TiCrP4 (Pnnm)

The starting structure is that of TiAs2 (Pnnm), with the Ti on one of its sites replaced by Cr, and As replaced by P.

VASP relaxed the atoms and the lattice in PBE, with PBE PAW potentials (P, Ti_pv, Cr_pv), a 520 eV cutoff, Gaussian smearing of 0.1 eV and 3×2×8 k-points along the computed cell's own vectors. The spins are collinear and spin–orbit coupling is left out, so no moment has an orbital part. An atom's moment is the part within a sphere round it, so the atoms' moments needn't add up to the cell's. In a test, such moments on V to Ni lay typically 0.2 to 0.4 μB from measured ordered moments. In a test, a search of spin orders like the one below ended with antiparallel spins for three in four known antiferromagnets, and with parallel ones for seven in eight ferromagnets.

Computing times, on virtual CPUs of a shared server
Method | k-points | Work | Runs | Total CPU time
PBE (VASP) | 3×2×8 | 1 cell of 24 atoms, relaxed | 14 | 7.8 h
A total includes any relaxation, mostly from another method's geometry, and further runs for band edges, spin states, other properties or references, whose cells and meshes can differ.

The PBE formation energy is against the pure elements, each relaxed by the same method, and has no fitted corrections. In a test on known compounds, such values lay typically 0.05 eV per atom from measured enthalpies, and over 0.18 in one case of ten. It doesn't show whether the crystal is stable against other compounds.

The crystal is orthorhombic (Pnnm). Its 24-atom cell in POSCAR format:
TiCrP4
1.0
8.2431 0 0
0 12.1358 0
0 0 3.3264
P Ti Cr
16 4 4
Direct
0.4907 0.9091 0.5
0.724 0.3067 0.5
0.0093 0.4091 0
0.776 0.8067 0
0.1166 0.0533 0.5
0.3206 0.3324 0.5
0.6794 0.6676 0.5
0.1794 0.8324 0
0.6166 0.4467 0
0.3834 0.5533 0
0.224 0.1933 0
0.9907 0.5909 0
0.276 0.6933 0.5
0.5093 0.0909 0.5
0.8206 0.1676 0
0.8834 0.9467 0.5
0.5182 0.2471 0
0.4818 0.7529 0
0.9818 0.7471 0.5
0.0182 0.2529 0.5
0.6777 0.9916 0
0.8223 0.4916 0.5
0.1777 0.5084 0.5
0.3223 0.0084 0

Spin moments in μB, in the same order of atoms:
PBE: −0.01 0.02 0.01 −0.02 0.01 −0.02 0.02 0.02 0.01 −0.01 0.02 −0.01 −0.02 0.01 −0.02 −0.01 0.00 0.00 0.00 0.00 1.09 −1.09 1.09 −1.09

Property | Method and value
Net spin moment of the 24-atom cell | PBE gives 0.00 μB
Formation energy | PBE gives −0.492 eV/atom
Volume | PBE gives 13.87 Å³ per atom

In PBE the state given has antiparallel spins that cancel, and no gap or one of under 0.1 eV. Its spins started with sizes of 3 μB on Cr. The crystal was first relaxed from a start with parallel spins, and two other patterns of signs were then tried at that geometry. The lower lay 2 meV per atom of Cr below the first state, so it was relaxed in its turn and is the one given. The first had parallel spins, with a net moment of 4.58 μB for this cell. So small a difference leaves the true order open. The relaxation kept the symmetry of the atoms and their starting spins. Any distortions of under 0.02 Å were then averaged out.